Relaxed structures: HfC

Biaxial strain was applied to HfC in the (110) plane. Positive strain is tensile. The atoms and the rest of the lattice relaxed, so that the only stress is the imposed one.

HfC (Fm-3m), -1% biaxial strain in the (110) plane, relaxed in PBEsol (our DFT code):
{"group": "Immm", "cell": {"a": 3.225, "b": 3.275, "c": 4.561}, "sites": [["C", "2c", 0, 0, 0.5], ["Hf", "2a", 0, 0, 0]]}

HfC (Fm-3m), -1% biaxial strain in the (110) plane, relaxed in PBE (VASP):
{"group": "Immm", "cell": {"a": 3.253, "b": 3.303, "c": 4.601}, "sites": [["C", "2c", 0, 0, 0.5], ["Hf", "2a", 0, 0, 0]]}

HfC (Fm-3m), -1% biaxial strain in the (110) plane, relaxed in r2SCAN (our DFT code):
{"group": "Immm", "cell": {"a": 3.249, "b": 3.297, "c": 4.594}, "sites": [["C", "2c", 0, 0, 0.5], ["Hf", "2a", 0, 0, 0]]}

HfC (Fm-3m), -0.5% biaxial strain in the (110) plane, relaxed in PBEsol (our DFT code):
{"group": "Immm", "cell": {"a": 3.241, "b": 3.266, "c": 4.584}, "sites": [["C", "2c", 0, 0, 0.5], ["Hf", "2a", 0, 0, 0]]}

HfC (Fm-3m), -0.5% biaxial strain in the (110) plane, relaxed in PBE (VASP):
{"group": "Immm", "cell": {"a": 3.27, "b": 3.294, "c": 4.624}, "sites": [["C", "2c", 0, 0, 0.5], ["Hf", "2a", 0, 0, 0]]}

HfC (Fm-3m), -0.5% biaxial strain in the (110) plane, relaxed in r2SCAN (our DFT code):
{"group": "Immm", "cell": {"a": 3.265, "b": 3.289, "c": 4.617}, "sites": [["C", "2c", 0, 0, 0.5], ["Hf", "2a", 0, 0, 0]]}

HfC (Fm-3m), +0.5% biaxial strain in the (110) plane, relaxed in PBEsol (our DFT code):
{"group": "Immm", "cell": {"a": 3.25, "b": 3.274, "c": 4.63}, "sites": [["C", "2c", 0, 0, 0.5], ["Hf", "2a", 0, 0, 0]]}

HfC (Fm-3m), +0.5% biaxial strain in the (110) plane, relaxed in PBE (VASP):
{"group": "Immm", "cell": {"a": 3.278, "b": 3.302, "c": 4.67}, "sites": [["C", "2c", 0, 0, 0.5], ["Hf", "2a", 0, 0, 0]]}

HfC (Fm-3m), +0.5% biaxial strain in the (110) plane, relaxed in r2SCAN (our DFT code):
{"group": "Immm", "cell": {"a": 3.274, "b": 3.298, "c": 4.664}, "sites": [["C", "2c", 0, 0, 0.5], ["Hf", "2a", 0, 0, 0]]}

HfC (Fm-3m), +1% biaxial strain in the (110) plane, relaxed in PBEsol (our DFT code):
{"group": "Immm", "cell": {"a": 3.242, "b": 3.29, "c": 4.653}, "sites": [["C", "2c", 0, 0, 0.5], ["Hf", "2a", 0, 0, 0]]}

HfC (Fm-3m), +1% biaxial strain in the (110) plane, relaxed in PBE (VASP):
{"group": "Immm", "cell": {"a": 3.27, "b": 3.319, "c": 4.694}, "sites": [["C", "2c", 0, 0, 0.5], ["Hf", "2a", 0, 0, 0]]}

HfC (Fm-3m), +1% biaxial strain in the (110) plane, relaxed in r2SCAN (our DFT code):
{"group": "Immm", "cell": {"a": 3.267, "b": 3.314, "c": 4.687}, "sites": [["C", "2c", 0, 0, 0.5], ["Hf", "2a", 0, 0, 0]]}

HfC (Fm-3m), +1% biaxial strain in the (110) plane, other dimensions held, relaxed in PBEsol (our DFT code):
{"group": "Immm", "cell": {"a": 3.258, "b": 3.29, "c": 4.653}, "sites": [["C", "2c", 0, 0, 0.5], ["Hf", "2a", 0, 0, 0]]}

HfC (Fm-3m), +1% biaxial strain in the (110) plane, other dimensions held, relaxed in PBE (VASP):
{"group": "Immm", "cell": {"a": 3.286, "b": 3.319, "c": 4.694}, "sites": [["C", "2c", 0, 0, 0.5], ["Hf", "2a", 0, 0, 0]]}

HfC (Fm-3m), +1% biaxial strain in the (110) plane, other dimensions held, relaxed in r2SCAN (our DFT code):
{"group": "Immm", "cell": {"a": 3.281, "b": 3.314, "c": 4.687}, "sites": [["C", "2c", 0, 0, 0.5], ["Hf", "2a", 0, 0, 0]]}
